Orthorhombic CoCu from first principles

The starting structure is that of Cu (Fm-3m), with 1/2 of the Cu replaced by Co in one ordered arrangement.

Structure relaxed by PBEsol in the program GPAW. Also run on that structure: LAK (VASP). Relaxed separately: the machine-learned potential PET-OMat-S.

Computing times, on virtual CPUs of a shared server
Method | k-points | One run
PBEsol (GPAW) | 14×10×5 | 3.6 min on 8 CPUs
LAK (VASP) | 14×10×5 | not given
PET-OMat-S | n/a | under 1 s on 1 CPU
One run is the wall time to compute the 6-atom cell from scratch, at fixed geometry with those k-points, plus any analysis of its bands, orbitals and charges, which differs between methods.

The density of states is a broadened average over interpolated bands, and can be 20% or more from the value at the Fermi level itself. The spins were started parallel, and another order may lie lower.

data_CoCu
_symmetry_space_group_name_H-M 'Pmm2'
_symmetry_Int_Tables_number 25
_cell_length_a 2.473
_cell_length_b 3.552
_cell_length_c 7.474
_cell_angle_alpha 90
_cell_angle_beta 90
_cell_angle_gamma 90
loop_
_atom_site_label
_atom_site_fract_x
_atom_site_fract_y
_atom_site_fract_z
Co1 0 0 0.0028
Co2 0 0 0.6739
Co3 0.5 0.5 0.1574
Cu1 0.5 0.5 0.8326
Cu2 0.5 0.5 0.4997
Cu3 0 0 0.3335

At 0 K, PET-OMat-S finds no imaginary vibration in a supercell of 48 atoms. In PBEsol it is unstable against its elements.

Property | PBEsol | PET-OMat-S | LAK
Formation energy (eV/atom) | 0.151 | 0.136 | n/a
Spin moment per atom (μB) | 0.78 | n/a | 0.93
Volume per atom (Å³) | 10.94 | 11.34 | n/a
Bulk modulus (GPa) | n/a | 170 | n/a
Density of states at E_F (states/eV per atom) | 1.08 | n/a | 0.65

It has no band gap in PBEsol, and the states at the Fermi level are mainly Co d.